Relaxed structures: VGeO4

One point defect at a time was put into VGeO4: O vacancy; Ge vacancy; Ge interstitial. The perfect cell has 30 atoms. Its lattice was held, and the atoms relaxed.

A neutral O vacancy in VGeO4 (I-4), 30-atom cell, spin-polarized, relaxed in r2SCAN:
29
Lattice="0 0 -8.13 2.5633 7.6899 4.065 7.6899 -2.5633 4.065" pbc="T T T"
V 2.633 -0.014 -6.186
O 1.976 1.237 -5.129
Ge 2.551 2.557 -4.122
O 1.179 3.189 -3.269
O 3.944 7.102 -3.243
O 6.461 -1.958 -3.026
O 3.782 1.964 -3.022
O 6.359 3.215 -3.028
V 5.1 2.534 -1.976
O 0.394 1.182 -1.218
O 5.746 6.369 -1.06
O 5.777 1.309 -0.975
O 4.507 3.803 -0.883
O 4.831 -1.256 -0.752
Ge 5.096 5.167 0.045
Ge 5.541 0.036 0.311
O 3.739 5.816 0.943
O 3.96 0.613 1.033
O 6.367 4.679 1.139
V 7.58 0.081 1.928
V 2.498 5.081 1.998
V 7.742 5.203 2.143
O 6.891 1.349 3.017
O 3.242 3.807 2.994
O 8.331 3.822 3.1
Ge 7.606 2.546 4.058
O 8.907 1.857 5.021
O 9.54 3.714 7.203
Ge 10.222 5.085 8.063

A neutral O vacancy in VGeO4 (I-4), 30-atom cell, spin-polarized, relaxed in PBEsol:
29
Lattice="0 0 -8.0654 2.6089 7.8267 4.0327 7.8267 -2.6089 4.0327" pbc="T T T"
V 2.691 -0.015 -6.147
O 2.058 1.253 -5.107
Ge 2.582 2.603 -4.089
O 1.169 3.201 -3.263
O 4.035 7.278 -3.236
O 6.583 -2.042 -2.973
O 3.838 2.052 -2.97
O 6.465 3.233 -2.991
V 5.187 2.579 -1.954
O 5.815 6.484 -1.071
O 5.834 1.315 -0.996
O 4.651 3.857 -0.854
O 4.984 -1.286 -0.732
Ge 5.195 5.268 0.056
Ge 5.667 0.049 0.335
O 3.793 5.882 0.945
O 4.042 0.582 1.037
O 6.481 4.842 1.183
V 7.694 0.078 1.904
V 2.538 5.166 1.976
V 7.893 5.299 2.147
O 8.153 -1.396 2.805
O 7.035 1.392 2.943
O 3.256 3.875 2.945
O 8.445 3.897 3.069
Ge 7.733 2.587 4.021
O 9.066 1.924 4.988
O 9.75 3.774 7.128
Ge 10.408 5.173 7.994

A neutral Ge vacancy in VGeO4 (I-4), 30-atom cell, spin-polarized, relaxed in r2SCAN:
{"group": "I-4", "cell": {"a": 11.463, "c": 8.13}, "sites": [["Ge", "8g", 0.1056, 0.7, 0.503], ["O", "8g", 0.0061, 0.625, 0.3793], ["O", "8g", 0.0315, 0.802, 0.6235], ["O", "8g", 0.0813, 0.8895, 0.1636], ["O", "8g", 0.101, 0.3225, 0.8703], ["O", "8g", 0.2104, 0.7789, 0.3939], ["V", "2c", 0, 0.5, 0.25], ["V", "8g", 0.0996, 0.1991, 0.7392]]}

A neutral Ge vacancy in VGeO4 (I-4), 30-atom cell, spin-polarized, relaxed in PBEsol:
{"group": "I-4", "cell": {"a": 11.667, "c": 8.065}, "sites": [["Ge", "8g", 0.1031, 0.3004, 0.504], ["O", "8g", 0.0064, 0.3771, 0.3777], ["O", "8g", 0.0268, 0.1995, 0.6213], ["O", "8g", 0.0892, 0.1104, 0.1581], ["O", "8g", 0.1042, 0.6731, 0.8626], ["O", "8g", 0.2081, 0.2225, 0.3964], ["V", "2c", 0, 0.5, 0.25], ["V", "8g", 0.1023, 0.7973, 0.7369]]}

A neutral Ge interstitial in VGeO4 (I-4), 30-atom cell, spin-polarized, relaxed in r2SCAN:
31
Lattice="0 0 -8.13 2.5633 7.6899 4.065 7.6899 -2.5633 4.065" pbc="T T T"
V 2.831 0.044 -6.236
O 1.992 1.092 -4.842
Ge 0.322 -0.027 -4.643
Ge 2.697 2.531 -4.05
Ge 7.602 -2.53 -3.894
O 6.14 -1.869 -3.182
O 4.017 1.83 -3.128
O 1.489 3.146 -2.931
O 3.499 7.252 -2.493
V 5.262 2.538 -2.087
O 6.019 6.219 -1.351
O 6.074 1.311 -1.068
O 4.506 3.755 -1.029
O 4.601 -1.185 -0.832
O 0.718 1.341 -0.69
Ge 5.116 5.213 -0.281
Ge 5.38 0.142 0.038
O 3.701 6.097 0.367
O 6.623 -0.582 1.048
O 4.128 0.904 0.96
O 6.069 4.702 1.096
V 2.689 5.15 1.953
V 7.463 5.248 2.031
V 7.865 0.015 2.191
O 3.272 3.677 2.934
O 8.262 3.862 2.865
O 7.035 1.292 3.084
O 2.164 6.433 3.149
Ge 7.703 2.634 4
O 6.405 3.341 4.95
O 8.969 2.027 4.98

A neutral Ge interstitial in VGeO4 (I-4), 30-atom cell, spin-polarized, relaxed in PBEsol:
31
Lattice="0 0 -8.0654 2.6089 7.8267 4.0327 7.8267 -2.6089 4.0327" pbc="T T T"
V 2.861 0.057 -6.116
O 1.986 1.178 -4.865
Ge 0.265 -0.087 -4.614
Ge 2.709 2.605 -4.042
Ge 7.777 -2.57 -3.868
O 6.283 -1.967 -3.162
O 4.087 1.934 -3.157
O 1.516 3.229 -2.9
O 3.594 7.369 -2.454
V 5.342 2.605 -2.113
O 6.04 6.41 -1.221
O 6.074 1.353 -1.09
O 4.613 3.839 -1.072
O 4.685 -1.217 -0.861
O 0.713 1.358 -0.738
Ge 5.186 5.269 -0.209
Ge 5.445 0.12 0.014
O 3.723 6.105 0.448
O 6.77 -0.573 0.969
O 4.175 0.822 1.004
O 6.191 4.726 1.13
V 2.723 5.245 1.943
V 7.62 5.314 2.015
V 8.003 0.015 2.136
O 3.289 3.795 2.878
O 8.516 3.978 2.9
O 7.242 1.35 3.019
O 2.282 6.539 3.096
Ge 7.888 2.694 3.965
O 6.555 3.372 4.914
O 9.135 2.081 5.017
